Relaxed structures: PbSe

Superlattices of PbSe and PbS were built with (001) interfaces. Each has n planes of Se and then n of S, and n was varied. Each stands free: its atoms and lattice relaxed, so the two kinds of layer share one in-plane lattice. The two pure crystals are given unstrained, in the same structure.

PbSe (Fm-3m), relaxed in GAM (VASP):
{"group": "Fm-3m", "cell": {"a": 6.382}, "sites": [["Pb", "4a", 0, 0, 0], ["Se", "4b", 0, 0, 0.5]]}

PbSe (Fm-3m), relaxed in r2SCANh (our DFT code):
{"group": "Fm-3m", "cell": {"a": 6.171}, "sites": [["Pb", "4a", 0, 0, 0], ["Se", "4b", 0, 0, 0.5]]}

Pb2SeS (P4/mmm), 1 + 1 superlattice, relaxed in GAM (VASP):
{"group": "P4/mmm", "cell": {"a": 4.426, "c": 6.254}, "sites": [["Pb", "1a", 0, 0, 0], ["Pb", "1d", 0.5, 0.5, 0.5], ["S", "1c", 0.5, 0.5, 0], ["Se", "1b", 0, 0, 0.5]]}

Pb2SeS (P4/mmm), 1 + 1 superlattice, relaxed in r2SCAN+rVV10 (our DFT code):
{"group": "P4/mmm", "cell": {"a": 4.276, "c": 6.042}, "sites": [["Pb", "1a", 0, 0, 0], ["Pb", "1d", 0.5, 0.5, 0.5], ["S", "1c", 0.5, 0.5, 0], ["Se", "1b", 0, 0, 0.5]]}

Pb2SeS (P4/mmm), 1 + 1 superlattice, relaxed in r2SCANh (our DFT code):
{"group": "P4/mmm", "cell": {"a": 4.292, "c": 6.08}, "sites": [["Pb", "1a", 0, 0, 0], ["Pb", "1d", 0.5, 0.5, 0.5], ["S", "1c", 0.5, 0.5, 0], ["Se", "1b", 0, 0, 0.5]]}

PbS (Fm-3m), relaxed in GAM (VASP):
{"group": "Fm-3m", "cell": {"a": 6.125}, "sites": [["Pb", "4a", 0, 0, 0], ["S", "4b", 0, 0, 0.5]]}

PbS (Fm-3m), relaxed in r2SCANh (our DFT code):
{"group": "Fm-3m", "cell": {"a": 5.969}, "sites": [["Pb", "4a", 0, 0, 0], ["S", "4b", 0, 0, 0.5]]}
